Crystal record: Na4PdPtSe4 (Cm)

Na4PdPtSe4 was built from Na2PtSe2 (Cmc21) by replacing 50% of the Pt by Pd in an ordered pattern.

Method
Our DFT code relaxed the cell in r2SCAN, with our DFT code's soft PAW datasets, plane waves to 500 eV, Gaussian smearing of 0.02 eV. That geometry also served for G0W0@r2SCAN (VASP). A copy was also relaxed with PBEsol (our DFT code).

Computing times, on virtual CPUs of a shared AMD EPYC server
Method | k-points | One run
r2SCAN (our DFT code) | 8×8×3 | 3.2 min on 1 CPU
PBEsol (our DFT code) | 8×8×3 | 2 min on 1 CPU
r2SCAN+D3(BJ) (our DFT code) | 8×8×3 | 1.7 min on 1 CPU
RS-DDH (VASP) | 5×5×2 | not given
HSE06 (our DFT code) | 5×5×2 | 64 s on 2 CPUs
G0W0@r2SCAN (VASP) | 4×4×1 | not given
evGW@r2SCAN (VASP) | 4×4×1 | not given
One run is the wall time to compute the 10-atom cell from scratch, at fixed geometry with those k-points, plus any analysis of its bands, orbitals and charges, which differs between methods. One run of RS-DDH (VASP) leaves out the run for its permittivity.

The G0W0@r2SCAN gap is rough, as its basis and k-mesh aren't fully converged. Spin-orbit coupling is left out of the properties listed below, though the crystal holds Pt.

Properties
Property | r2SCAN | G0W0@r2SCAN | PBEsol
Band gap (eV) | 0.84 | 1.75 | 0.60
Formation energy (eV/atom) | −0.960 | n/a | −0.797
Volume per atom (Å³) | 22.51 | n/a | 22.24
Bulk modulus (GPa) | n/a | n/a | 35
Harmonic-mean electron mass (m_e) | 0.663 | n/a | 0.585

In r2SCAN the gap is indirect; the valence edge is mainly Se p and Pt d; the conduction edge is mainly Se p and Pd d. evGW@r2SCAN tends to overestimate gaps. The self-consistent evGW@r2SCAN in the program VASP gives a band gap of 2.06 eV.

Stability
At 0 K, r2SCAN finds a vibration that is very soft or unstable.

Structure
The crystal is monoclinic (Cm). Its primitive cell in extended XYZ format, in Å:
10
Lattice="-5.3648 -0.0158 -1.8549 5.3648 0.0158 -1.8549 -0.0334 -11.3093 0" pbc="T T T"
Na -4.682 -0.051 -1.855
Na 4.687 -5.674 -1.855
Na -1.907 -2.582 -1.855
Na 1.839 -8.217 -1.855
Se -4.847 -2.995 -1.855
Se 4.819 -8.614 -1.855
Se -2.992 -5.719 -1.855
Se 2.98 -0.038 -1.855
Pd -1.488 -9.99 -1.855
Pt 1.448 -4.34 -1.855